Relaxed structures: TaSbO5

Hydrostatic pressure was applied to TaSbO5. The atoms and the lattice relaxed at each pressure.

TaSbO5 (I4mm), at 10 GPa, relaxed in PBEsol (GPAW):
{"group": "I4mm", "cell": {"a": 5.248, "c": 8.647}, "sites": [["O", "2a", 0, 0, 0.9995], ["O", "8c", 0.2498, 0.2498, 0.7522], ["Sb", "2a", 0, 0, 0.7837], ["Ta", "2a", 0, 0, 0.2081]]}
